Crystal record: WTa2VC3 (R3m)

This crystal was built from TiTa2VC3 (R3m; itself made from Ta4C3 by substitution) by replacing Ti by W.

We optimised the atoms and lattice with plane-wave r2SCAN in VASP, keeping the symmetry. We then ran RPA@r2SCAN (VASP) on the result. For comparison we relaxed it with the machine-learned potential PET-OMat-S.

Computing times, on virtual CPUs of a shared Intel Xeon server
Method | k-points | One run
r2SCAN (VASP) | 13×13×13 | not given
OFR2 (VASP) | 13×13×13 | not given
revTPSS (VASP) | 13×13×13 | not given
RPA@r2SCAN (VASP) | n/a | not given
PET-OMat-S | n/a | under 1 s on 1 CPU
PBEsol+DMFT (w2dynamics) | 12×12×12 | 8.7 min on 8 CPUs
One run is the wall time to compute the 7-atom cell from scratch, at fixed geometry with those k-points, plus any analysis of its bands, orbitals and charges, which differs between methods. The RPA's time for a cell covers about twenty starts of its program, on the primitive cell and several k-meshes, which count as one run. DMFT's k-points and times are for primitive cells, which can have fewer atoms, and one run covers its bands and all the iterations of its loop.

The formation energy's elemental references include diamond-cubic C. The RPA's numerical error is about 5 meV per atom in a crystal with a clear gap and 15 in one without, or at times three times that, so it doesn't resolve smaller differences. The density of states is a broadened average over interpolated bands, and can be 20% or more from the value at the Fermi level itself.

The crystal is trigonal (R3m). Its primitive cell in JSON:
{"lattice_angstrom": [[1.5313, 2.6523, 0.0], [-1.5313, 2.6523, 0.0], [0.0, -1.7682, 9.849]], "species": ["C", "C", "C", "W", "V", "Ta", "Ta"], "fractional": [[0.4914, 0.4914, 0.4743], [0.0084, 0.0084, 0.0252], [0.9147, 0.9147, 0.7441], [0.3799, 0.3799, 0.1396], [0.7897, 0.7897, 0.369], [0.6281, 0.6281, 0.8842], [0.2028, 0.2028, 0.6085]]}

Property | r2SCAN | RPA@r2SCAN | PET-OMat-S
Formation energy (eV/atom) | −0.480 | −0.466 | −0.433
Volume per atom (Å³) | 11.43 | n/a | 11.53
Bulk modulus (GPa) | n/a | n/a | 276
Density of states at E_F (states/eV per atom) | 0.40 | n/a | n/a

It has no band gap in r2SCAN, and the states at the Fermi level are mainly V d, W d and Ta d. Dynamical mean-field theory (PBEsol+DMFT in w2dynamics; U = 4.9 eV and J = 0.64 eV on V d) describes the paramagnet at 600 K. Such results depend on U and J. The paramagnet is a Fermi liquid. It has a mass enhancement of 1.1 and no large unscreened d moment.

At 0 K, PET-OMat-S finds no imaginary vibration in a supercell of 28 atoms.